Computed properties of Pb2HfNbSe6 (P4/mmm)

This crystal was modelled from Sr2HfNbO6 (P4mm; itself made from SrHfO3 by substitution) by replacing O by Se, then replacing Sr by Pb.

How was it computed?
VASP relaxed the cell in r2SCAN, with PBE PAW potentials (Se, Nb_sv, Hf_pv, Pb_d), a 520 eV cutoff, Gaussian smearing of 0.1 eV. That geometry also served for the hybrid HSE06 (VASP). A copy was also relaxed with PBEsol (GPAW) and the machine-learned potential MACE-MPA-0.

Computing times, on virtual CPUs of a shared Intel Xeon server
Method | k-points | One run
r2SCAN (VASP) | 7×7×3 | not given
PBEsol (GPAW) | 7×7×3 | 2.2 min on 2 CPUs
revTPSS (VASP) | 7×7×3 | not given
HSE06 (VASP) | 8×8×4 | not given
MACE-MPA-0 | n/a | under 1 s on 1 CPU
One run is the wall time to compute the 10-atom cell from scratch, at fixed geometry with those k-points, plus any analysis of its bands, orbitals and charges, which differs between methods. HSE06 (VASP) takes its exact exchange from every second k-point along each axis.

A machine-learned potential finds that this structure, once disturbed, distorts and gains at least 224 meV per atom. Optical values are for the mean permittivity over polarisations, from direct transitions, broadened by 0.1 eV or more, and lack excitons, local fields and phonons. They have a k-mesh of their own (10×10×4), which can leave them a few per cent off. Free electrons have Gaussian fillings of 0.2 eV here, and an assumed damping of 0.1 eV. In tests on known metals, the reflectance of orange or red light was typically 5 points off, but up to 30 in coloured ones such as copper and gold. In tests on known crystals, the index and extinction at 193 nm were typically 0.1 off, and at times 0.6. HSE06 tends to make a metal's bands too wide and its moments too large, so a GGA is often nearer to measurement. The density of states is a broadened average over interpolated bands, and can be 20% or more from the value at the Fermi level itself.

Where are the atoms?
The crystal is tetragonal, P4/mmm (No. 123), with a = 5.112 Å, c = 10.263 Å. Its sites are Se 2f (0, 1/2, 0), 2g (0, 0, 0.2481), 2e (0, 1/2, 1/2); Pb 2h (1/2, 1/2, 0.2594); Nb 1a (0, 0, 0); Hf 1b (0, 0, 1/2).

What does the calculation predict?
Property | r2SCAN | HSE06 | PBEsol | MACE-MPA-0
Formation energy (eV/atom) | −0.657 | n/a | −0.490 | −0.552
Volume per atom (Å³) | 26.82 | n/a | 26.30 | 26.99
Reflectance at 589 nm (%) | 44.9 | n/a | 47.9 | n/a
Refractive index at 589 nm | 3.17 | n/a | 2.94 | n/a
Extinction coefficient at 193 nm | 1.40 | n/a | 1.62 | n/a
Density of states at E_F (states/eV per atom) | 0.41 | 0.31 | 0.49 | n/a

It has no band gap in r2SCAN. It has none in HSE06 either.

What is known of its stability?
At 0 K, MACE-MPA-0 finds it unstable, with imaginary vibration at the zone centre (down to 88i cm⁻¹).